Relaxed structures: Li2O

The amount of Cd in Li2O was varied, by putting it in place of one Li atom in cells of 60, 39 and 24 atoms. In each cell the atoms and the lattice relaxed.

Li2O (Fm-3m), relaxed in revTPSS (VASP):
{"group": "Fm-3m", "cell": {"a": 4.606}, "sites": [["Li", "8c", 0.25, 0.25, 0.25], ["O", "4a", 0, 0, 0]]}

Cd substituting for Li in Li2O (Fm-3m), 2.5% Cd, spin-polarized, relaxed in r2SCAN (our DFT code):
{"group": "I-4", "cell": {"a": 10.385, "c": 9.295}, "sites": [["Cd", "2b", 0, 0, 0.5], ["Li", "2a", 0, 0, 0], ["Li", "2c", 0, 0.5, 0.25], ["Li", "2d", 0, 0.5, 0.75], ["Li", "4e", 0, 0, 0.2348], ["Li", "4f", 0, 0.5, 0.5011], ["Li", "8g", 0.0941, 0.702, 0.9964], ["Li", "8g", 0.0969, 0.2016, 0.2498], ["Li", "8g", 0.0976, 0.7026, 0.7459], ["Li", "8g", 0.099, 0.6973, 0.495], ["Li", "8g", 0.1022, 0.1998, 0.0019], ["Li", "8g", 0.103, 0.6928, 0.2422], ["Li", "8g", 0.1047, 0.2018, 0.7551], ["Li", "8g", 0.1097, 0.2128, 0.5058], ["O", "8g", 0.0479, 0.3509, 0.1231], ["O", "8g", 0.049, 0.8507, 0.8765], ["O", "8g", 0.0526, 0.352, 0.6265], ["O", "8g", 0.0583, 0.832, 0.3576], ["O", "8g", 0.2488, 0.7508, 0.6206]]}

Cd substituting for Li in Li2O (Fm-3m), 2.5% Cd, spin-polarized, relaxed in PBEsol (VASP):
{"group": "I-4", "cell": {"a": 10.409, "c": 9.315}, "sites": [["Cd", "2b", 0, 0, 0.5], ["Li", "2a", 0, 0, 0], ["Li", "2c", 0, 0.5, 0.25], ["Li", "2d", 0, 0.5, 0.75], ["Li", "4e", 0, 0, 0.2351], ["Li", "4f", 0, 0.5, 0.501], ["Li", "8g", 0.0941, 0.702, 0.9965], ["Li", "8g", 0.0974, 0.2014, 0.2494], ["Li", "8g", 0.0977, 0.7025, 0.746], ["Li", "8g", 0.0991, 0.6974, 0.4956], ["Li", "8g", 0.1022, 0.1997, 0.0016], ["Li", "8g", 0.1029, 0.6928, 0.2422], ["Li", "8g", 0.1043, 0.2017, 0.7545], ["Li", "8g", 0.109, 0.2127, 0.5047], ["O", "8g", 0.0481, 0.3509, 0.1231], ["O", "8g", 0.049, 0.8506, 0.8764], ["O", "8g", 0.0525, 0.352, 0.6265], ["O", "8g", 0.0577, 0.8321, 0.358], ["O", "8g", 0.249, 0.7507, 0.621]]}

Cd substituting for Li in Li2O (Fm-3m), 3.85% Cd, spin-polarized, relaxed in r2SCAN (our DFT code) (doubtful: the cells may differ in a second way, such as a distortion that only some of them made, so their differences needn't come from the stated change):
{"group": "R3", "cell": {"a": 11.64, "c": 8.608}, "sites": [["Cd", "3a", 0, 0, 0.9101], ["Li", "3a", 0, 0, 0.4206], ["Li", "9b", 0.0281, 0.5983, 0.0615], ["Li", "9b", 0.0432, 0.5983, 0.5692], ["Li", "9b", 0.0509, 0.1846, 0.2575], ["Li", "9b", 0.0562, 0.1884, 0.7114], ["Li", "9b", 0.0952, 0.3476, 0.0732], ["Li", "9b", 0.1125, 0.3681, 0.5516], ["Li", "9b", 0.1789, 0.1257, 0.1202], ["Li", "9b", 0.1861, 0.131, 0.5593], ["O", "3a", 0, 0, 0.2061], ["O", "9b", 0.0301, 0.5927, 0.8208], ["O", "9b", 0.0537, 0.1853, 0.4848], ["O", "9b", 0.1027, 0.3557, 0.8303], ["O", "9b", 0.1883, 0.1346, 0.7811]]}

Cd substituting for Li in Li2O (Fm-3m), 3.85% Cd, spin-polarized, relaxed in PBEsol (VASP) (doubtful: the cells may differ in a second way, such as a distortion that only some of them made, so their differences needn't come from the stated change):
{"group": "R3", "cell": {"a": 11.702, "c": 8.554}, "sites": [["Cd", "3a", 0, 0, 0.9121], ["Li", "3a", 0, 0, 0.4194], ["Li", "9b", 0.0286, 0.598, 0.0617], ["Li", "9b", 0.043, 0.5981, 0.5708], ["Li", "9b", 0.0512, 0.1847, 0.2551], ["Li", "9b", 0.0554, 0.1874, 0.7133], ["Li", "9b", 0.0956, 0.3491, 0.0723], ["Li", "9b", 0.1121, 0.3675, 0.5551], ["Li", "9b", 0.1808, 0.127, 0.1172], ["Li", "9b", 0.1857, 0.1308, 0.5594], ["O", "3a", 0, 0, 0.2021], ["O", "9b", 0.0297, 0.5923, 0.8202], ["O", "9b", 0.0534, 0.1846, 0.4846], ["O", "9b", 0.1024, 0.3557, 0.8287], ["O", "9b", 0.1892, 0.1352, 0.7838]]}

Cd substituting for Li in Li2O (Fm-3m), 6.25% Cd, spin-polarized, relaxed in r2SCAN (our DFT code):
{"group": "F-43m", "cell": {"a": 9.514}, "sites": [["Cd", "4a", 0, 0, 0], ["Li", "4b", 0, 0, 0.5], ["Li", "4c", 0.25, 0.25, 0.25], ["Li", "4d", 0.25, 0.25, 0.75], ["Li", "24f", 0, 0, 0.2639], ["Li", "24g", 0.0044, 0.25, 0.25], ["O", "16e", 0.1226, 0.1226, 0.6226], ["O", "16e", 0.1368, 0.1368, 0.1368]]}

Cd substituting for Li in Li2O (Fm-3m), 6.25% Cd, spin-polarized, relaxed in PBEsol (VASP):
{"group": "F-43m", "cell": {"a": 9.534}, "sites": [["Cd", "4a", 0, 0, 0], ["Li", "4b", 0, 0, 0.5], ["Li", "4c", 0.25, 0.25, 0.25], ["Li", "4d", 0.25, 0.25, 0.75], ["Li", "24f", 0, 0, 0.2637], ["Li", "24g", 0.0032, 0.25, 0.25], ["O", "16e", 0.1229, 0.1229, 0.6229], ["O", "16e", 0.1363, 0.1363, 0.1363]]}

Cd substituting for Li in Li2O (Fm-3m), 6.25% Cd, spin-polarized, relaxed in revTPSS (VASP):
{"group": "F-43m", "cell": {"a": 9.582}, "sites": [["Cd", "4a", 0, 0, 0], ["Li", "4b", 0, 0, 0.5], ["Li", "4c", 0.25, 0.25, 0.25], ["Li", "4d", 0.25, 0.25, 0.75], ["Li", "24f", 0, 0, 0.2643], ["Li", "24g", 0.0036, 0.25, 0.25], ["O", "16e", 0.1227, 0.1227, 0.6227], ["O", "16e", 0.1364, 0.1364, 0.1364]]}
